Relaxed structures: Pd2Na

Biaxial strain was applied to Pd2Na in the (0001) plane. Positive strain is tensile. The atoms and the rest of the lattice relaxed, so that the only stress is the imposed one.

Pd2Na (P63/mmc), -2.4% biaxial strain in the (0001) plane, relaxed in PBE (VASP):
{"group": "P6_3/mmc", "cell": {"a": 5.246, "c": 17.848}, "sites": [["Na", "4e", 0, 0, 0.092], ["Na", "4f", "1/3", "2/3", 0.6556], ["Pd", "4f", "1/3", "2/3", 0.124], ["Pd", "6g", 0, 0.5, 0], ["Pd", "6h", 0.1654, 0.3307, 0.25]]}

Pd2Na (P63/mmc), -1.2% biaxial strain in the (0001) plane, relaxed in PBE (VASP):
{"group": "P6_3/mmc", "cell": {"a": 5.31, "c": 17.707}, "sites": [["Na", "4e", 0, 0, 0.0919], ["Na", "4f", "1/3", "2/3", 0.6558], ["Pd", "4f", "1/3", "2/3", 0.124], ["Pd", "6g", 0, 0.5, 0], ["Pd", "6h", 0.1652, 0.3304, 0.25]]}

Pd2Na (P63/mmc), +1.2% biaxial strain in the (0001) plane, relaxed in PBE (VASP):
{"group": "P6_3/mmc", "cell": {"a": 5.439, "c": 17.434}, "sites": [["Na", "4e", 0, 0, 0.0917], ["Na", "4f", "1/3", "2/3", 0.656], ["Pd", "4f", "1/3", "2/3", 0.124], ["Pd", "6g", 0, 0.5, 0], ["Pd", "6h", 0.1648, 0.3296, 0.25]]}

Pd2Na (P63/mmc), +2.4% biaxial strain in the (0001) plane, relaxed in PBE (VASP):
{"group": "P6_3/mmc", "cell": {"a": 5.504, "c": 17.301}, "sites": [["Na", "4e", 0, 0, 0.0917], ["Na", "4f", "1/3", "2/3", 0.6561], ["Pd", "4f", "1/3", "2/3", 0.1241], ["Pd", "6g", 0, 0.5, 0], ["Pd", "6h", 0.1645, 0.329, 0.25]]}

Pd2Na (P63/mmc), +2.4% biaxial strain in the (0001) plane, other dimensions held, relaxed in PBE (VASP):
{"group": "P6_3/mmc", "cell": {"a": 5.504, "c": 17.569}, "sites": [["Na", "4e", 0, 0, 0.0918], ["Na", "4f", "1/3", "2/3", 0.656], ["Pd", "4f", "1/3", "2/3", 0.1238], ["Pd", "6g", 0, 0.5, 0], ["Pd", "6h", 0.1652, 0.3304, 0.25]]}
